Relaxed structures: VSnS4

In a sheet of VSnS4, every V atom was replaced by Ti, Zr, Nb or Mo. Each began in the structure of VSnS4, and the atoms and the in-plane lattice relaxed within its symmetry.

A sheet of NbSnS4, unstable to distortion according to a learned potential, relaxed in PBE (VASP):
6
Lattice="3.5585 0 0 0 6.4941 0 0 0 15.9543" pbc="T T F"
S 0 2.006 6.531
S 1.779 5.475 6.542
Nb 0 0 7.977
Sn 1.779 3.247 7.977
S 1.779 1.019 9.412
S 0 4.488 9.423

A sheet of MoSnS4, unstable to distortion according to a learned potential, relaxed in PBE (VASP):
6
Lattice="3.474 0 0 0 6.5067 0 0 0 15.9368" pbc="T T F"
S 0 1.916 6.537
S 1.737 5.482 6.561
Mo 0 0 7.968
Sn 1.737 3.253 7.968
S 1.737 1.024 9.376
S 0 4.591 9.4

A sheet of MoSnS4, held on the lattice of VSnS4, relaxed in PBE (VASP):
6
Lattice="3.4698 0 0 0 6.2934 0 0 0 15.8534" pbc="T T F"
S 0 1.889 6.465
S 1.735 5.306 6.496
Mo 0 0 7.927
Sn 1.735 3.147 7.927
S 1.735 0.988 9.358
S 0 4.404 9.389
